Relaxed structures: B6N5P

Hydrostatic pressure was applied to B6N5P. The atoms and the lattice relaxed at each pressure.

B6N5P (P-62m), at 1.5 GPa, relaxed in rev-vdW-DF2 (VASP):
{"group": "P-62m", "cell": {"a": 4.562, "c": 6.399}, "sites": [["B", "3f", 0, 0.6666, 0], ["B", "3g", 0, 0.617, 0.5], ["N", "2d", "1/3", "2/3", 0.5], ["N", "3f", 0, 0.3343, 0], ["P", "1b", 0, 0, 0.5]]}

B6N5P (P-62m), at 3 GPa, relaxed in rev-vdW-DF2 (VASP):
{"group": "P-62m", "cell": {"a": 4.556, "c": 6.227}, "sites": [["B", "3f", 0, 0.6666, 0], ["B", "3g", 0, 0.6169, 0.5], ["N", "2d", "1/3", "2/3", 0.5], ["N", "3f", 0, 0.3345, 0], ["P", "1b", 0, 0, 0.5]]}

B6N5P (P-62m), at 4.5 GPa, relaxed in rev-vdW-DF2 (VASP):
{"group": "P-62m", "cell": {"a": 4.549, "c": 6.092}, "sites": [["B", "3f", 0, 0.6665, 0], ["B", "3g", 0, 0.6169, 0.5], ["N", "2d", "1/3", "2/3", 0.5], ["N", "3f", 0, 0.3346, 0], ["P", "1b", 0, 0, 0.5]]}

B6N5P (P-62m), at 6 GPa, relaxed in rev-vdW-DF2 (VASP):
{"group": "P-62m", "cell": {"a": 4.543, "c": 5.981}, "sites": [["B", "3f", 0, 0.6665, 0], ["B", "3g", 0, 0.6168, 0.5], ["N", "2d", "1/3", "2/3", 0.5], ["N", "3f", 0, 0.3348, 0], ["P", "1b", 0, 0, 0.5]]}
